Relaxed structures: Sr2CuO3

One point defect at a time was put into Sr2CuO3: O vacancy (next to 1 Cu); Sr-on-Cu antisite; Sr vacancy. The perfect cell has 30 atoms. Its lattice was held, and the atoms relaxed.

Sr2CuO3 (Immm), relaxed in PBE (VASP):
{"group": "Immm", "cell": {"a": 3.552, "b": 3.976, "c": 12.71}, "sites": [["Cu", "2d", 0, 0.5, 0], ["O", "2a", 0, 0, 0], ["O", "4j", 0, 0.5, 0.1548], ["Sr", "4j", 0, 0.5, 0.3533]]}

A neutral O vacancy (next to 1 Cu) in Sr2CuO3 (Immm), 30-atom cell, relaxed in PBE (VASP):
29
Lattice="-7.1031 3.9756 0 -5.3273 -1.9878 -6.3549 -5.3273 -1.9878 6.3549" pbc="T T T"
Sr -7.085 -1.942 -4.495
Sr -10.684 2.025 -4.502
O -8.912 -0.023 -4.338
O -7.189 -2.003 -1.969
O -10.652 1.999 -1.981
O -7.106 1.977 -1.981
Sr -12.499 0.134 -1.858
Sr -8.795 0.103 -1.856
Sr -5.327 0 -1.828
O -10.658 -3.843 -0.164
O -10.651 -0.132 -0.164
Cu -10.655 -1.988 -0.054
Cu -14.173 -1.984 0.024
Cu -7.136 -1.992 0.024
O -14.206 0 0.028
O -7.106 -0.019 0.025
O -3.549 0.019 0.025
Cu -10.654 1.962 0.014
Cu -7.104 2.013 0.014
Sr -5.327 0 1.744
Sr -12.401 -0.037 1.853
Sr -8.897 -0.046 1.859
O -7.07 -1.964 2.016
O -10.685 1.951 1.999
O -7.072 2.025 1.999
O -10.655 -1.988 2.153
O -8.793 0.015 4.386
Sr -7.187 -2.091 4.499
Sr -10.586 1.854 4.496

A neutral Sr-on-Cu antisite in Sr2CuO3 (Immm), 30-atom cell, relaxed in PBE (VASP):
30
Lattice="-7.1031 3.9756 0 -5.3273 -1.9878 -6.3549 -5.3273 -1.9878 6.3549" pbc="T T T"
Sr -7.107 -1.948 -4.442
O -8.919 0.004 -4.391
Sr -10.66 1.846 -4.404
O -10.814 -1.97 -2.178
Sr -8.853 0.133 -1.96
O -10.655 2.035 -1.982
O -7.145 1.961 -2.003
O -7.222 -1.989 -1.926
Sr -12.434 -0.003 -1.828
Sr -5.351 -0.012 -1.81
Sr -10.027 -1.972 0.011
Cu -7.118 -1.993 0.011
O -14.282 -0.005 0.011
O -7.222 0.01 0.011
O -3.502 0.008 0.011
O -10.712 0.181 0.011
Cu -7.176 1.938 0.011
Cu -3.58 1.985 0.011
Cu -10.645 2.066 0.011
O -7.143 3.821 0.011
Sr -5.351 -0.012 1.833
O -7.222 -1.989 1.949
Sr -12.434 -0.003 1.85
Sr -8.853 0.133 1.983
O -10.655 2.035 2.004
O -7.145 1.961 2.026
O -10.814 -1.97 2.201
O -8.919 0.004 4.414
Sr -10.66 1.846 4.427
Sr -7.106 -1.948 4.465

A neutral Sr vacancy in Sr2CuO3 (Immm), 30-atom cell, relaxed in PBE (VASP):
29
Lattice="-7.1031 3.9756 0 -5.3273 -1.9878 -6.3549 -5.3273 -1.9878 6.3549" pbc="T T T"
Sr -7.225 -1.973 -4.477
Sr -10.685 1.924 -4.479
O -8.729 0.125 -4.448
O -7.107 -1.986 -1.918
Sr -12.411 -0.046 -1.929
Sr -8.943 -0.048 -1.947
O -10.677 1.961 -1.915
O -7.08 2.015 -1.915
O -10.655 -1.988 -1.769
Sr -5.327 0 -1.777
O -14.206 0 -0.071
O -7.264 -0.001 -0.103
O -3.391 0.001 -0.103
Cu -14.167 -1.99 0.013
Cu -7.142 -1.986 0.013
O -17.745 0 0.005
O -10.668 0 0.005
Cu -10.617 1.996 0.029
Cu -7.141 1.98 0.029
Cu -10.655 -1.988 0.099
O -7.253 -2.113 1.907
Sr -8.757 -0.015 1.878
Sr -12.4 0.064 1.875
O -10.51 1.901 1.926
O -7.248 2.075 1.926
O -10.655 -1.988 2.012
Sr -7.039 -1.94 4.408
O -8.875 -0.002 4.436
Sr -10.674 2.034 4.426
